Trigonal Ti2YS from first principles

Ti2YS was built from Ti2InS (R3m) by replacing In by Y.

How was it computed?
We optimised the atoms and lattice with plane-wave r2SCAN in our DFT code, keeping the symmetry. We then ran RPA@r2SCAN (VASP) on the result. For comparison we relaxed it with the hybrid HSE06 (our DFT code) and PBEsol (our DFT code).

Computing times, on virtual CPUs of a shared Intel Xeon server
Method | k-points | One run
r2SCAN (our DFT code) | 13×13×13 | 3.4 min on 2 CPUs
PBEsol (our DFT code) | 13×13×13 | 1.9 min on 1 CPU
r2SCAN+SOC (our DFT code) | 13×13×13 | 3.4 min on 6 CPUs
HSE06 (our DFT code) | 11×11×11 | 2.7 min on 16 CPUs
HSEsol (our DFT code) | 11×11×11 | 2 min on 12 CPUs
RPA@r2SCAN (VASP) | n/a | not given
One run is the wall time to compute the 4-atom cell from scratch, at fixed geometry with those k-points, plus any analysis of its bands, orbitals and charges, which differs between methods. The RPA's time for a cell covers about twenty starts of its program, on the primitive cell and several k-meshes, which count as one run.

The formation energy's elemental references include the S8 molecule. The RPA's numerical error is about 5 meV per atom in a crystal with a clear gap and 15 in one without, or at times three times that, so it doesn't resolve smaller differences. HSE06 tends to make a metal's bands too wide and its moments too large, so a GGA is often nearer to measurement. The density of states is a broadened average over interpolated bands, and can be 20% or more from the value at the Fermi level itself.

Where are the atoms?
The crystal is trigonal, R3m (No. 160, hexagonal axes), with a = 3.470 Å, c = 23.511 Å. Its sites are S 3a (0, 0, 0.6050); Ti 3a (0, 0, 0.9919), 3a (0, 0, 0.2175); Y 3a (0, 0, 0.4407).

What does the calculation predict?
Property | Method and value
Formation energy (eV/atom) | r2SCAN gives −0.656, HSE06 gives −0.602, PBEsol gives −0.656, RPA@r2SCAN gives −0.640
Volume per atom (Å³) | r2SCAN gives 20.43, HSE06 gives 20.21, PBEsol gives 19.67
Bulk modulus (GPa) | PBEsol gives 79
Density of states at E_F (states/eV per atom) | r2SCAN gives 1.16, HSE06 gives 0.83, PBEsol gives 1.21
Shear modulus (GPa) | PBEsol gives 30
Debye temperature from elasticity (K) | PBEsol gives 319

It has no band gap in r2SCAN, and the states at the Fermi level are mainly Ti d. It has none in HSE06 or HSEsol either.

What is known of its stability?
At 0 K, r2SCAN finds no imaginary vibration at the zone centre, though the machine-learned potential SevenNet-l3i5 finds it unstable, with imaginary vibration in a supercell of 16 atoms (down to 62i cm⁻¹).